Computed properties of Ru3IrAgAl4 (Fmm2)

Ru3IrAgAl4 was modelled from Ru3NiAgAl4 (Fmm2; itself made from RuAl2 by substitution) by replacing Ni by Ir.

The geometry is from PBEsol (our DFT code, 420 eV cutoff) under symmetry constraints. Single-point runs followed with the hybrid HSE06 (our DFT code) and the hybrid HISS (our DFT code). Values from the machine-learned potential PET-OMat-S follow a separate relaxation.

Computing times, on virtual CPUs of a shared AMD EPYC server
Method | k-points | One run
PBEsol (our DFT code) | 9×9×9 | 2.1 min on 1 CPU
r2SCAN (VASP) | 9×9×9 | not given
HLE17 (VASP) | 9×9×9 | not given
HSE06 (our DFT code) | 9×9×9 | 84 s on 12 CPUs
HISS (our DFT code) | 9×9×9 | 2 min on 12 CPUs
RPA@PBEsol (VASP) | n/a | not given
PET-OMat-S | n/a | under 1 s on 1 CPU
One run is the wall time to compute the 9-atom cell from scratch, at fixed geometry with those k-points, plus any analysis of its bands, orbitals and charges, which differs between methods. The RPA's time for a cell covers about twenty starts of its program, on the primitive cell and several k-meshes, which count as one run.

A machine-learned potential finds that this structure, once disturbed, distorts and gains at least 61 meV per atom. HSE06 tends to make a metal's bands too wide and its moments too large, so a GGA is often nearer to measurement. HISS tends to make a metal's bands too wide and its moments too large, so a GGA is often nearer to measurement. HISS is a doubly range-separated hybrid on PBE, with exact exchange only at middle range. The density of states is a broadened average over interpolated bands, and can be 20% or more from the value at the Fermi level itself.

data_Ru3IrAgAl4
_symmetry_space_group_name_H-M 'Fmm2'
_symmetry_Int_Tables_number 42
_cell_length_a 4.505
_cell_length_b 13.231
_cell_length_c 8.478
_cell_angle_alpha 90
_cell_angle_beta 90
_cell_angle_gamma 90
loop_
_atom_site_label
_atom_site_fract_x
_atom_site_fract_y
_atom_site_fract_z
Al1 0 0.3357 0.327
Al2 0 0.3356 0.0099
Ir1 0 0 0.9951
Ru1 0 0.1716 0.1664
Ru2 0 0 0.6646
Ag1 0 0 0.3336

Formation energy (eV/atom): PBEsol gives −0.254, PET-OMat-S gives −0.256
Volume per atom (Å³): PBEsol gives 14.04, PET-OMat-S gives 14.49
Density of states at E_F (states/eV per atom): PBEsol gives 0.42, HSE06 gives 0.29, HISS gives 0.26

It has no band gap in PBEsol, and the states at the Fermi level are mainly Ru d and Ir d. It has none in HSE06 or HISS either.

At 0 K, PET-OMat-S finds it unstable, with imaginary vibration at the zone centre (down to 64i cm⁻¹). The RPA's numerical error is about 5 meV per atom in a crystal with a clear gap and 15 in one without (40 in a magnetic metal), or at times three times that, so it doesn't resolve smaller differences. In RPA@PBEsol (VASP), at the PBEsol geometry and so with some strain energy, this crystal's formation energy from the elements is −0.262 eV/atom.